Relaxed structures: Co3GaAl2In

In Co3GaAl2In, a fraction x of the In atoms was replaced by Zn. Every composition used one cell of 14 atoms with 2 of these sites, and the atoms and the lattice relaxed.

Co6Ga2Al4ZnIn (C2/m), spin-polarized, relaxed in PBEsol (VASP):
{"group": "C2/m", "cell": {"a": 7.996, "b": 8.072, "c": 5.714, "beta": 91.23}, "sites": [["Al", "4e", 0.25, 0.25, 0], ["Al", "4f", 0.25, 0.25, 0.5], ["Co", "4i", 0.2452, 0, 0.2551], ["Co", "8j", 0.0004, 0.2446, 0.745], ["Ga", "2a", 0, 0, 0], ["Ga", "2d", 0, 0.5, 0.5], ["In", "2b", 0, 0.5, 0], ["Zn", "2c", 0, 0, 0.5]]}

Co3GaAl2Zn (C2/m), spin-polarized, relaxed in r2SCAN (VASP) (doubtful):
{"group": "C2/m", "cell": {"a": 5.766, "b": 7.89, "c": 4.865, "beta": 125.83}, "sites": [["Al", "4f", 0.25, 0.25, 0.5], ["Co", "2c", 0, 0, 0.5], ["Co", "4e", 0.25, 0.25, 0], ["Ga", "2a", 0, 0, 0], ["Zn", "2b", 0, 0.5, 0]]}

Co3GaAl2Zn (C2/m), spin-polarized, relaxed in PBEsol (VASP):
{"group": "C2/m", "cell": {"a": 5.662, "b": 7.905, "c": 4.848, "beta": 125.33}, "sites": [["Al", "4f", 0.25, 0.25, 0.5], ["Co", "2c", 0, 0, 0.5], ["Co", "4e", 0.25, 0.25, 0], ["Ga", "2a", 0, 0, 0], ["Zn", "2b", 0, 0.5, 0]]}
